Relaxed structures: PtPdTe4

In PtPdTe4, every Te atom was replaced by S or Se. Each began in the structure of PtPdTe4, and the atoms and the lattice relaxed within its symmetry.

PtPdTe4 (P2/m), relaxed in rev-vdW-DF2 (VASP):
{"group": "P2/m", "cell": {"a": 5.205, "b": 4.072, "c": 7.056, "beta": 90.25}, "sites": [["Pd", "1a", 0, 0, 0], ["Pt", "1f", 0, 0.5, 0.5], ["Te", "2m", 0.2671, 0, 0.3374], ["Te", "2n", 0.2609, 0.5, 0.8327]]}

PtPdSe4 (P2/m), relaxed in rev-vdW-DF2 (VASP):
{"group": "P2/m", "cell": {"a": 4.888, "b": 3.782, "c": 6.563, "beta": 90.24}, "sites": [["Pd", "1a", 0, 0, 0], ["Pt", "1f", 0, 0.5, 0.5], ["Se", "2m", 0.2687, 0, 0.3376], ["Se", "2n", 0.2616, 0.5, 0.8324]]}

PtPdSe4 (P2/m), held on the lattice of PtPdTe4, relaxed in rev-vdW-DF2 (VASP):
{"group": "P2/m", "cell": {"a": 5.205, "b": 4.073, "c": 7.056, "beta": 90.24}, "sites": [["Pd", "1a", 0, 0, 0], ["Pt", "1f", 0, 0.5, 0.5], ["Se", "2m", 0.2367, 0, 0.3472], ["Se", "2n", 0.2151, 0.5, 0.8294]]}
